Relaxed structures: Al2B3N4P

One point defect at a time was put into Al2B3N4P: N vacancy (next to 4 B); N vacancy (next to 2 B). The perfect cell has 30 atoms. Its lattice was held, and the atoms relaxed.

A neutral N vacancy (next to 4 B) in Al2B3N4P (Cm), 30-atom cell, relaxed in PBEsol (VASP):
29
Lattice="-4.6067 -4.3478 -0.0985 -4.6067 4.3478 -0.0985 3.2228 0 -6.4769" pbc="T T T"
P -4.109 0.042 -5.991
P 0.44 1.449 -5.961
P 0.498 -1.491 -5.892
B -3.778 -1.46 -4.901
N -6.775 0.039 -4.814
B 0.829 0.011 -4.802
B -3.671 1.449 -4.795
N -2.168 -1.488 -4.715
N -2.117 1.449 -4.633
B -2.038 -2.899 -4.033
B -1.703 -0.008 -3.908
B -1.703 2.906 -3.908
N -4.692 -1.475 -3.615
N -0.085 0.026 -3.516
B -4.274 -2.899 -2.779
N -2.699 -2.899 -2.689
B -4.14 -0.274 -2.737
N -2.648 -0.047 -2.678
N -2.648 2.946 -2.678
B -4.14 3.173 -2.737
Al -6.703 0.035 -1.73
Al -2.201 1.449 -1.666
Al -2.097 -1.484 -1.631
N -4.872 -0.006 -1.474
N -4.872 2.904 -1.474
N -4.965 -2.899 -1.435
Al -4.936 -1.459 -0.18
Al -4.965 1.449 -0.176
Al -0.329 0.01 -0.082

A neutral N vacancy (next to 2 B) in Al2B3N4P (Cm), 30-atom cell, spin-polarized, relaxed in PBEsol (VASP):
29
Lattice="-4.6067 -4.3478 -0.0985 -4.6067 4.3478 -0.0985 3.2228 0 -6.4769" pbc="T T T"
P 0.533 -1.493 -5.955
P -4.131 0 -6.01
P 0.533 1.493 -5.955
B -3.72 -1.417 -4.837
N -6.75 0 -4.777
B 0.898 0 -4.826
B -3.72 1.417 -4.837
N -2.127 -1.393 -4.606
N -2.127 1.393 -4.606
B -1.566 0 -3.997
B -1.728 -2.898 -3.905
B -1.728 2.898 -3.905
N -4.706 -1.399 -3.591
N -0.053 0 -3.552
N -4.706 1.399 -3.591
B -4.219 -2.889 -2.777
B -4.55 0 -2.807
B -4.219 2.889 -2.777
N -2.664 -2.858 -2.653
N -2.664 2.858 -2.653
Al -2.154 -1.277 -1.763
Al -2.154 1.277 -1.763
Al -6.826 0 -1.718
N -4.924 -2.907 -1.45
N -4.946 0 -1.402
N -4.924 2.907 -1.45
Al -4.947 -1.496 -0.168
Al -4.947 1.496 -0.168
Al -0.356 0 -0.08
